Relaxed structures: V3GaO8

In V3GaO8, the spins of the V atoms were started parallel, alternating in sign from one plane of V to the next, or absent. Indices refer to the conventional cell of the ordered crystal (Cm). The atoms, the lattice and the sizes of the moments relaxed in each state.

V3GaO8 (Cm), spins ferromagnetic, relaxed in PBEsol (VASP):
{"group": "Cm", "cell": {"a": 11.938, "b": 3.665, "c": 6.404, "beta": 106.96}, "sites": [["Ga", "2a", 0.4987, 0.5, 0.0023], ["O", "2a", 0.0651, 0.5, 0.6105], ["O", "2a", 0.0654, 0, 0.3081], ["O", "2a", 0.1441, 0, 0.9362], ["O", "2a", 0.2552, 0, 0.6609], ["O", "2a", 0.3284, 0.5, 0.0057], ["O", "2a", 0.3382, 0, 0.3066], ["O", "2a", 0.4365, 0.5, 0.6379], ["O", "2a", 0.4558, 0, 0.942], ["V", "2a", 0.0978, 0, 0.5786], ["V", "2a", 0.2957, 0, 0.0081], ["V", "2a", 0.396, 0, 0.5856]]}

V3GaO8 (Cm), spins alternating (010) planes, relaxed in r2SCAN (VASP):
{"group": "Cm", "cell": {"a": 11.959, "b": 3.68, "c": 6.42, "beta": 106.91}, "sites": [["Ga", "2a", 0.4976, 0.5, 0.0002], ["O", "2a", 0.0652, 0.5, 0.6079], ["O", "2a", 0.0657, 0, 0.3075], ["O", "2a", 0.1439, 0, 0.9372], ["O", "2a", 0.2545, 0, 0.662], ["O", "2a", 0.3291, 0.5, 0.0073], ["O", "2a", 0.3375, 0, 0.3091], ["O", "2a", 0.4383, 0.5, 0.6411], ["O", "2a", 0.4561, 0, 0.943], ["V", "2a", 0.0978, 0, 0.5768], ["V", "2a", 0.2951, 0, 0.0062], ["V", "2a", 0.3962, 0, 0.5844]]}

V3GaO8 (Cm), spins alternating (010) planes, relaxed in PBEsol (VASP):
{"group": "Cm", "cell": {"a": 11.93, "b": 3.666, "c": 6.405, "beta": 106.96}, "sites": [["Ga", "2a", 0.4984, 0.5, 0.0018], ["O", "2a", 0.0653, 0, 0.3078], ["O", "2a", 0.0655, 0.5, 0.6116], ["O", "2a", 0.1443, 0, 0.937], ["O", "2a", 0.2553, 0, 0.6607], ["O", "2a", 0.3284, 0.5, 0.0059], ["O", "2a", 0.3382, 0, 0.3067], ["O", "2a", 0.4369, 0.5, 0.6379], ["O", "2a", 0.4557, 0, 0.9417], ["V", "2a", 0.0974, 0, 0.5781], ["V", "2a", 0.2957, 0, 0.0081], ["V", "2a", 0.3959, 0, 0.5854]]}

V3GaO8 (Cm), no spin, relaxed in r2SCAN (VASP):
{"group": "Cm", "cell": {"a": 11.828, "b": 3.676, "c": 6.438, "beta": 106.68}, "sites": [["Ga", "2a", 0.4977, 0.5, 0.0034], ["O", "2a", 0.0645, 0, 0.3073], ["O", "2a", 0.0685, 0.5, 0.6151], ["O", "2a", 0.1443, 0, 0.9373], ["O", "2a", 0.2563, 0, 0.6594], ["O", "2a", 0.3283, 0.5, 0.0074], ["O", "2a", 0.3385, 0, 0.3071], ["O", "2a", 0.4344, 0.5, 0.6348], ["O", "2a", 0.4565, 0, 0.9427], ["V", "2a", 0.0961, 0, 0.5759], ["V", "2a", 0.296, 0, 0.009], ["V", "2a", 0.396, 0, 0.5833]]}

V3GaO8 (Cm), no spin, relaxed in PBEsol (VASP):
{"group": "Cm", "cell": {"a": 11.814, "b": 3.671, "c": 6.417, "beta": 106.74}, "sites": [["Ga", "2a", 0.4979, 0.5, 0.0044], ["O", "2a", 0.0637, 0, 0.3085], ["O", "2a", 0.0693, 0.5, 0.6171], ["O", "2a", 0.144, 0, 0.9368], ["O", "2a", 0.2563, 0, 0.6586], ["O", "2a", 0.3277, 0.5, 0.0063], ["O", "2a", 0.3392, 0, 0.3057], ["O", "2a", 0.4337, 0.5, 0.6327], ["O", "2a", 0.4561, 0, 0.941], ["V", "2a", 0.096, 0, 0.5781], ["V", "2a", 0.2962, 0, 0.0093], ["V", "2a", 0.3967, 0, 0.5842]]}
